Relaxed structures: Sr3Ga2As4

One point defect at a time was put into Sr3Ga2As4: Ga vacancy; As vacancy (site 2 of 2); Ga interstitial. The perfect cell has 36 atoms. Its lattice was held, and the atoms relaxed.

Sr3Ga2As4 (C2/c), relaxed in r2SCAN:
{"group": "C2/c", "cell": {"a": 13.55, "b": 10.523, "c": 6.838, "beta": 90.17}, "sites": [["As", "8f", 0.1174, 0.3245, 0.4773], ["As", "8f", 0.1563, 0.0843, 0.9274], ["Ga", "8f", 0.2037, 0.1205, 0.5833], ["Sr", "4e", 0, 0.1003, 0.25], ["Sr", "8f", 0.1237, 0.3725, 0.9646]]}

Sr3Ga2As4 (C2/c), relaxed in PBEsol:
{"group": "C2/c", "cell": {"a": 13.434, "b": 10.446, "c": 6.757, "beta": 90.55}, "sites": [["As", "8f", 0.1158, 0.3252, 0.476], ["As", "8f", 0.1557, 0.086, 0.9299], ["Ga", "8f", 0.2038, 0.1211, 0.5831], ["Sr", "4e", 0, 0.0999, 0.25], ["Sr", "8f", 0.1235, 0.3734, 0.9658]]}

A neutral Ga vacancy in Sr3Ga2As4 (C2/c), 36-atom cell, spin-polarized, relaxed in r2SCAN:
35
Lattice="0 -10.5225 0 -6.7532 5.2613 -6.8396 6.7969 5.2613 -6.8357" pbc="T T T"
Sr 0.114 1.043 -11.811
Ga -2.784 -1.272 -10.799
As 1.446 3.649 -10.583
As 2.141 -0.816 -10.394
Sr 1.697 6.677 -10.446
Sr -1.652 3.953 -10.075
As -1.601 7.123 -10.106
As -2.157 0.892 -9.702
Sr -0.161 -1.15 -8.477
As 2.488 0.544 -8.24
Sr 1.787 3.823 -7.463
Ga 4.069 -4.022 -7.378
As -4.616 -4.358 -7.283
Ga -2.766 1.276 -7.338
As 1.594 -3.492 -7.015
Sr -5.082 -1.303 -6.951
As -5.139 1.996 -6.833
As -1.522 3.413 -6.692
As 5.245 -1.916 -6.577
Sr 5.185 1.316 -6.583
Sr -1.65 -3.933 -6.464
Ga 2.787 -1.302 -6.498
As 4.67 4.344 -6.3
As -2.119 -0.883 -6.221
Ga -3.891 4.071 -6.187
Sr -0.04 1.109 -5.108
As 2.117 -0.805 -4.104
Ga -2.897 -1.364 -3.878
Sr 1.691 -3.908 -3.79
As 1.557 -7.127 -3.551
As -1.494 -3.381 -3.194
Sr -1.694 -6.582 -2.975
As -2.128 0.85 -2.899
Ga 2.751 1.274 -2.843
Sr 0.05 -1.013 -1.712

A neutral Ga vacancy in Sr3Ga2As4 (C2/c), 36-atom cell, spin-polarized, relaxed in PBEsol:
35
Lattice="0 -10.4458 0 -6.6728 5.2229 -6.7368 6.7615 5.2229 -6.7779" pbc="T T T"
Sr 0.14 1.023 -11.679
Ga -2.719 -1.26 -10.67
As 1.458 3.58 -10.435
As 2.145 -0.84 -10.272
Sr 1.716 6.597 -10.327
As -1.528 7.066 -9.996
Sr -1.605 3.934 -9.933
As -2.098 0.903 -9.583
Sr -0.143 -1.149 -8.373
As 2.468 0.572 -8.171
Ga 4.065 -3.972 -7.325
Sr 1.78 3.821 -7.321
As -4.563 -4.296 -7.17
Ga -2.73 1.283 -7.221
As 1.587 -3.47 -6.963
Sr -5.019 -1.279 -6.857
As -5.101 1.987 -6.724
Sr 5.154 1.304 -6.568
As -1.477 3.403 -6.582
As 5.236 -1.879 -6.507
Sr -1.612 -3.903 -6.352
Ga 2.762 -1.271 -6.443
As 4.667 4.309 -6.269
As -2.083 -0.885 -6.135
Ga -3.85 4.059 -6.052
Sr 0.006 1.087 -5.082
As 2.117 -0.818 -4.048
Sr 1.683 -3.876 -3.755
Ga -2.844 -1.411 -3.789
As 1.541 -7.07 -3.55
As -1.418 -3.39 -3.141
Sr -1.659 -6.533 -2.956
As -2.09 0.846 -2.902
Ga 2.744 1.27 -2.821
Sr 0.066 -1.008 -1.712

A neutral As vacancy (site 2 of 2) in Sr3Ga2As4 (C2/c), 36-atom cell, spin-polarized, relaxed in r2SCAN:
35
Lattice="0 -10.5225 0 -6.7532 5.2613 -6.8396 6.7969 5.2613 -6.8357" pbc="T T T"
Sr 0.064 1.041 -11.954
Ga -2.704 -1.266 -10.836
As 2.185 -0.835 -10.677
Sr 1.708 6.633 -10.555
As 1.58 3.469 -10.47
Sr -1.631 3.939 -10.064
As -1.542 7.125 -10.123
As -2.058 0.879 -9.74
Ga 2.743 1.313 -9.346
Sr 0.067 -1.082 -8.533
Ga 4.024 -3.977 -7.417
Ga -2.74 1.256 -7.399
As -4.605 -4.386 -7.325
Sr 1.697 3.935 -7.223
Sr -5.077 -1.349 -7.074
As 1.58 -3.478 -6.992
As -5.163 1.853 -6.997
As 5.182 -1.833 -6.691
Sr 5.04 1.313 -6.654
As -1.537 3.381 -6.69
Sr -1.648 -3.938 -6.531
Ga 2.68 -1.21 -6.387
As 4.656 4.365 -6.359
As -2.082 -0.902 -6.332
Ga -3.987 3.985 -6.22
Sr 0.018 1.028 -5.114
Ga -2.768 -1.318 -3.968
As 2.151 -0.856 -3.953
As 1.621 -7.137 -3.652
Sr 1.711 -3.906 -3.696
Sr -1.657 -6.608 -3.166
As -1.558 -3.423 -3.208
As -2.114 0.868 -2.936
Ga 2.792 1.273 -2.842
Sr 0.024 -1.057 -1.714

A neutral As vacancy (site 2 of 2) in Sr3Ga2As4 (C2/c), 36-atom cell, spin-polarized, relaxed in PBEsol:
35
Lattice="0 -10.4458 0 -6.6728 5.2229 -6.7368 6.7615 5.2229 -6.7779" pbc="T T T"
Sr 0.102 1.029 -11.81
Ga -2.645 -1.258 -10.702
As 2.192 -0.85 -10.535
Sr 1.727 6.568 -10.415
As 1.58 3.419 -10.326
Sr -1.586 3.921 -9.951
As -1.477 7.067 -9.984
As -2.001 0.892 -9.626
Ga 2.759 1.289 -9.226
Sr 0.07 -1.081 -8.436
Ga 4.015 -3.925 -7.34
Ga -2.703 1.25 -7.291
As -4.548 -4.34 -7.203
Sr 1.707 3.92 -7.114
Sr -5.016 -1.337 -6.989
As 1.574 -3.445 -6.925
As -5.127 1.83 -6.905
As 5.193 -1.8 -6.614
Sr 5.039 1.308 -6.578
As -1.487 3.363 -6.596
Sr -1.607 -3.923 -6.455
Ga 2.679 -1.144 -6.388
As -2.046 -0.918 -6.256
As 4.651 4.327 -6.322
Ga -3.932 3.945 -6.129
Sr 0.04 1.015 -5.073
Ga -2.74 -1.325 -3.899
As 2.145 -0.866 -3.928
Sr 1.707 -3.876 -3.658
As 1.6 -7.078 -3.638
Sr -1.625 -6.558 -3.126
As -1.518 -3.414 -3.148
As -2.076 0.874 -2.915
Ga 2.772 1.26 -2.821
Sr 0.039 -1.039 -1.705

A neutral Ga interstitial in Sr3Ga2As4 (C2/c), 36-atom cell, relaxed in r2SCAN:
{"group": "C2", "cell": {"a": 19.224, "b": 10.523, "c": 13.55, "beta": 134.65}, "sites": [["As", "4c", 0.0867, 0.2935, 0.9301], ["As", "4c", 0.0894, 0.7882, 0.4353], ["As", "4c", 0.1154, 0.1977, 0.5026], ["As", "4c", 0.117, 0.7005, 0.9987], ["As", "4c", 0.1328, 0.0501, 0.252], ["As", "4c", 0.1362, 0.55, 0.7516], ["As", "4c", 0.1584, 0.458, 0.3121], ["As", "4c", 0.1623, 0.9575, 0.8162], ["Ga", "2a", 0, 0.1827, 0], ["Ga", "4c", 0.0825, 0.754, 0.7845], ["Ga", "4c", 0.0865, 0.2543, 0.2957], ["Ga", "4c", 0.1674, 0.499, 0.9628], ["Ga", "4c", 0.1697, 0.9931, 0.4692], ["Sr", "2a", 0, 0.4921, 0], ["Sr", "2b", 0, 0.9718, 0.5], ["Sr", "4c", 0.1071, 0.5014, 0.4831], ["Sr", "4c", 0.12, 0.9935, 0.9935], ["Sr", "4c", 0.1372, 0.2457, 0.7599], ["Sr", "4c", 0.1451, 0.7499, 0.2718], ["Sr", "4c", 0.2484, 0.274, 0.249]]}

A neutral Ga interstitial in Sr3Ga2As4 (C2/c), 36-atom cell, relaxed in PBEsol:
{"group": "C2", "cell": {"a": 18.964, "b": 10.446, "c": 13.434, "beta": 134.55}, "sites": [["As", "4c", 0.0882, 0.5426, 0.4317], ["As", "4c", 0.0911, 0.0363, 0.9376], ["As", "4c", 0.1151, 0.4474, 0.004], ["As", "4c", 0.1165, 0.9514, 0.4999], ["As", "4c", 0.1325, 0.2991, 0.7498], ["As", "4c", 0.1363, 0.7998, 0.25], ["As", "4c", 0.1568, 0.7093, 0.8098], ["As", "4c", 0.1612, 0.2092, 0.3144], ["Ga", "2b", 0, 0.4342, 0.5], ["Ga", "4c", 0.0823, 0.0037, 0.2846], ["Ga", "4c", 0.0865, 0.5034, 0.7962], ["Ga", "4c", 0.1674, 0.7503, 0.4621], ["Ga", "4c", 0.17, 0.2432, 0.9692], ["Sr", "2a", 0, 0.2207, 0], ["Sr", "2b", 0, 0.7419, 0.5], ["Sr", "4c", 0.108, 0.7501, 0.9841], ["Sr", "4c", 0.1202, 0.2431, 0.4938], ["Sr", "4c", 0.1362, 0.4965, 0.2587], ["Sr", "4c", 0.1441, 0.0002, 0.7704], ["Sr", "4c", 0.248, 0.5246, 0.7487]]}
